Tetragonal TiFeNi2 from first principles

TiFeNi2 was modelled from TiFePt2 (I4/mmm) by replacing Pt by Ni.

How was it computed?
r2SCAN: meta-GGA DFT (our DFT code), gave the structure
PBEsol: plane-wave DFT (our DFT code), relaxed for itself
PBEsol+SOC: plane-wave DFT (VASP), at the r2SCAN geometry

Computing times, on virtual CPUs of a shared AMD EPYC server
Method | k-points | One run
r2SCAN (our DFT code) | 12×12×12 | 64 s on 1 CPU
PBEsol (our DFT code) | 12×12×12 | 37 s on 1 CPU
PBEsol+SOC (VASP) | 12×12×12 | not given
r2SCAN (our DFT code, second run) | 12×12×12 | 42 s on 1 CPU
RPA@PBEsol (VASP) | n/a | not given
PBEsol+DMFT (w2dynamics) | 18×18×18 | not given
One run is the wall time to compute the 4-atom cell from scratch, at fixed geometry with those k-points, plus any analysis of its bands, orbitals and charges, which differs between methods. The RPA's time for a cell covers about twenty starts of its program, on the primitive cell and several k-meshes, which count as one run. DMFT's k-points and times are for primitive cells, which can have fewer atoms, and one run covers its bands and all the iterations of its loop.

r2SCAN tends to overstate a metal's moments. The density of states is a broadened average over interpolated bands, and can be 20% or more from the value at the Fermi level itself. Bulk TiFeNi2 was computed with parallel spins. At its relaxed geometry under PBEsol, the lower of two antiparallel starts ends about 130 meV per magnetic atom higher, and no other order was tried. That test may not hold for r2SCAN, which finds much larger moments.

Where are the atoms?
The crystal is tetragonal (I4/mmm). Its primitive cell in POSCAR format:
TiFeNi2
1.0
-1.8014 1.8014 3.6652
1.8014 -1.8014 3.6652
1.8014 1.8014 -3.6652
Ti Fe Ni
1 1 2
Direct
0 0 0
0.5 0.5 0
0.75 0.25 0.5
0.25 0.75 0.5

What does the calculation predict?
Formation energy (eV/atom): PBEsol gives −0.330
Spin moment per atom (μB): PBEsol gives 0.56, PBEsol+SOC gives 0.57
Volume per atom (Å³): PBEsol gives 11.50
Bulk modulus (GPa): PBEsol gives 201
Density of states at E_F (states/eV per atom): PBEsol gives 0.63, PBEsol+SOC gives 0.69
Shear modulus (GPa): PBEsol gives 96

The machine-learned potential PET-OMat-S disagrees on the shear modulus, giving 71 GPa. The hybrid HSE12s in our DFT code has no result, as its electronic state failed the program's own checks. The force field EAM has no result, as it relaxes the crystal to another structure. Dynamical mean-field theory (PBEsol+DMFT in w2dynamics; U = 6.6 eV and J = 0.82 eV on Fe d; U = 8.5 eV and J = 0.93 eV on Ni d; U = 3.7 eV and J = 0.57 eV on Ti d) describes the paramagnet at 600 K. Such results depend on U and J. The paramagnet is a metal whose quasiparticles are damped, so its mass enhancement is rough. It has a mass enhancement of 2.9 and unscreened d moments of up to 1.6 μB.

What is known of its stability?
At 0 K, PBEsol finds no imaginary vibration at the zone centre. The RPA's numerical error is about 5 meV per atom in a crystal with a clear gap and 15 in one without (40 in a magnetic metal), or at times three times that, so it doesn't resolve smaller differences. Its formation energies count from magnetic elements whose own energies can be 0.1 to 0.2 eV per atom off. In RPA@PBEsol (VASP), at the r2SCAN geometry and so with some strain energy, this crystal's formation energy from the elements is −0.284 eV/atom.